Relaxed structures: Sc2TaNbO8

Biaxial strain was applied to Sc2TaNbO8 in the (001) plane. Positive strain is tensile. Indices refer to the conventional cell of the ordered crystal (Pnc2). The atoms and the rest of the lattice relaxed, so that the only stress is the imposed one.

Sc2TaNbO8 (Pnc2), relaxed in r2SCAN (VASP):
{"group": "Pnc2", "cell": {"a": 5.028, "b": 4.534, "c": 12.195}, "sites": [["Nb", "2a", 0, 0, 0.8286], ["O", "4c", 0.1552, 0.7493, 0.4351], ["O", "4c", 0.1854, 0.7336, 0.1957], ["O", "4c", 0.3153, 0.2327, 0.3035], ["O", "4c", 0.3437, 0.2489, 0.0639], ["Sc", "2a", 0, 0, 0.5726], ["Sc", "2b", 0.5, 0, 0.4293], ["Ta", "2b", 0.5, 0, 0.1729]]}

Sc2TaNbO8 (Pnc2), -1.2% biaxial strain in the (001) plane, relaxed in r2SCAN (VASP):
{"group": "Pnc2", "cell": {"a": 4.968, "b": 4.48, "c": 12.321}, "sites": [["Nb", "2a", 0, 0, 0.8283], ["O", "4c", 0.1541, 0.7492, 0.4353], ["O", "4c", 0.1828, 0.7348, 0.1961], ["O", "4c", 0.3177, 0.2341, 0.3032], ["O", "4c", 0.3448, 0.2488, 0.0638], ["Sc", "2a", 0, 0, 0.573], ["Sc", "2b", 0.5, 0, 0.4288], ["Ta", "2b", 0.5, 0, 0.173]]}

Sc2TaNbO8 (Pnc2), -1.2% biaxial strain in the (001) plane, relaxed in PBEsol (VASP):
{"group": "Pnc2", "cell": {"a": 4.951, "b": 4.463, "c": 12.269}, "sites": [["Nb", "2a", 0, 0, 0.828], ["O", "4c", 0.1541, 0.7498, 0.9356], ["O", "4c", 0.182, 0.7342, 0.1965], ["O", "4c", 0.318, 0.234, 0.303], ["O", "4c", 0.3447, 0.2498, 0.0634], ["Sc", "2a", 0, 0, 0.5729], ["Sc", "2b", 0.5, 0, 0.4288], ["Ta", "2b", 0.5, 0, 0.1734]]}

Sc2TaNbO8 (Pnc2), +1.2% biaxial strain in the (001) plane, relaxed in r2SCAN (VASP):
{"group": "Pnc2", "cell": {"a": 5.088, "b": 4.589, "c": 12.075}, "sites": [["Nb", "2a", 0, 0, 0.8289], ["O", "4c", 0.156, 0.7491, 0.435], ["O", "4c", 0.1879, 0.7323, 0.1953], ["O", "4c", 0.3133, 0.2311, 0.3039], ["O", "4c", 0.3428, 0.2488, 0.064], ["Sc", "2a", 0, 0, 0.5721], ["Sc", "2b", 0.5, 0, 0.4299], ["Ta", "2b", 0.5, 0, 0.1727]]}

Sc2TaNbO8 (Pnc2), +1.2% biaxial strain in the (001) plane, relaxed in PBEsol (VASP):
{"group": "Pnc2", "cell": {"a": 5.072, "b": 4.572, "c": 12.018}, "sites": [["Nb", "2a", 0, 0, 0.8283], ["O", "4c", 0.1563, 0.7499, 0.9351], ["O", "4c", 0.1873, 0.7313, 0.1957], ["O", "4c", 0.3133, 0.2306, 0.3036], ["O", "4c", 0.3424, 0.2499, 0.0637], ["Sc", "2a", 0, 0, 0.5718], ["Sc", "2b", 0.5, 0, 0.4302], ["Ta", "2b", 0.5, 0, 0.1733]]}

Sc2TaNbO8 (Pnc2), +2.4% biaxial strain in the (001) plane, relaxed in r2SCAN (VASP):
{"group": "Pnc2", "cell": {"a": 5.149, "b": 4.643, "c": 11.962}, "sites": [["Nb", "2a", 0, 0, 0.8291], ["O", "4c", 0.1565, 0.7488, 0.4347], ["O", "4c", 0.1899, 0.7308, 0.1948], ["O", "4c", 0.3117, 0.2292, 0.3043], ["O", "4c", 0.3422, 0.2486, 0.0642], ["Sc", "2a", 0, 0, 0.5717], ["Sc", "2b", 0.5, 0, 0.4306], ["Ta", "2b", 0.5, 0, 0.1726]]}

Sc2TaNbO8 (Pnc2), +2.4% biaxial strain in the (001) plane, relaxed in PBEsol (VASP):
{"group": "Pnc2", "cell": {"a": 5.132, "b": 4.626, "c": 11.901}, "sites": [["Nb", "2a", 0, 0, 0.8285], ["O", "4c", 0.157, 0.7498, 0.4349], ["O", "4c", 0.1894, 0.7295, 0.1953], ["O", "4c", 0.3116, 0.2285, 0.3039], ["O", "4c", 0.3417, 0.2497, 0.0639], ["Sc", "2a", 0, 0, 0.5712], ["Sc", "2b", 0.5, 0, 0.431], ["Ta", "2b", 0.5, 0, 0.1733]]}

Sc2TaNbO8 (Pnc2), +2.4% biaxial strain in the (001) plane, other dimensions held, relaxed in r2SCAN (VASP):
{"group": "Pnc2", "cell": {"a": 5.149, "b": 4.643, "c": 12.195}, "sites": [["Nb", "2a", 0, 0, 0.8293], ["O", "4c", 0.1551, 0.7488, 0.4336], ["O", "4c", 0.1897, 0.7308, 0.1945], ["O", "4c", 0.312, 0.2289, 0.3045], ["O", "4c", 0.3437, 0.2488, 0.0653], ["Sc", "2a", 0, 0, 0.5731], ["Sc", "2b", 0.5, 0, 0.4294], ["Ta", "2b", 0.5, 0, 0.1725]]}

Sc2TaNbO8 (Pnc2), +2.4% biaxial strain in the (001) plane, other dimensions held, relaxed in PBEsol (VASP):
{"group": "Pnc2", "cell": {"a": 5.132, "b": 4.626, "c": 12.14}, "sites": [["Nb", "2a", 0, 0, 0.8284], ["O", "4c", 0.1552, 0.75, 0.4336], ["O", "4c", 0.1889, 0.7294, 0.195], ["O", "4c", 0.3122, 0.228, 0.3041], ["O", "4c", 0.3436, 0.2499, 0.5652], ["Sc", "2a", 0, 0, 0.5727], ["Sc", "2b", 0.5, 0, 0.4298], ["Ta", "2b", 0.5, 0, 0.1734]]}
